TiPt3SiGe (P-6m2)

TiPt3SiGe was modelled from CoNi3SiGe (P-6m2; itself made from Ni2Si by substitution) by replacing Co by Ti, then replacing Ni by Pt.

The geometry is from r2SCAN (VASP, 500 eV cutoff) under symmetry constraints. Single-point runs followed with PBEsol+SOC (VASP). Values from PBEsol (VASP) and the machine-learned potential MACE-MPA-0 follow a separate relaxation.

Computing times, on virtual CPUs of a shared Intel Xeon server
Method | k-points | One run
r2SCAN (VASP) | 10×10×7 | not given
r2SCAN (GPAW) | 10×10×7 | 1.8 min on 8 CPUs
PBEsol (VASP) | 10×10×7 | not given
PBEsol+SOC (VASP) | 10×10×7 | not given
mBEEF (VASP) | 10×10×7 | not given
SCAN (VASP) | 10×10×7 | not given
MACE-MPA-0 | n/a | under 1 s on 1 CPU
One run is the wall time to compute the 6-atom cell from scratch, at fixed geometry with those k-points, plus any analysis of its bands, orbitals and charges, which differs between methods.

A machine-learned potential finds that this structure, once disturbed, distorts and gains at least 156 meV per atom. r2SCAN tends to overstate a metal's moments. The density of states is a broadened average over interpolated bands, and can be 20% or more from the value at the Fermi level itself. The spins were started parallel, and another order may lie lower.

The crystal is hexagonal, P-6m2 (No. 187), with a = 4.341 Å, c = 5.533 Å. Its sites are Si 1d (1/3, 2/3, 1/2); Ti 1c (1/3, 2/3, 0); Pt 1f (2/3, 1/3, 1/2), 2g (0, 0, 0.245); Ge 1e (2/3, 1/3, 0).

At 0 K, MACE-MPA-0 finds it unstable against strain.

Property | Method and value
Formation energy (eV/atom) | r2SCAN gives −0.385, PBEsol gives −0.443, MACE-MPA-0 gives −0.425
Spin moment per atom (μB) | r2SCAN gives 0.11, PBEsol gives 0.08, PBEsol+SOC gives 0.08
Volume per atom (Å³) | r2SCAN gives 15.05, PBEsol gives 14.78, MACE-MPA-0 gives 15.18
Density of states at E_F (states/eV per atom) | r2SCAN gives 0.43, PBEsol gives 0.60, PBEsol+SOC gives 0.63

It has no band gap in r2SCAN, and the states at the Fermi level are mainly Ti d and Pt d.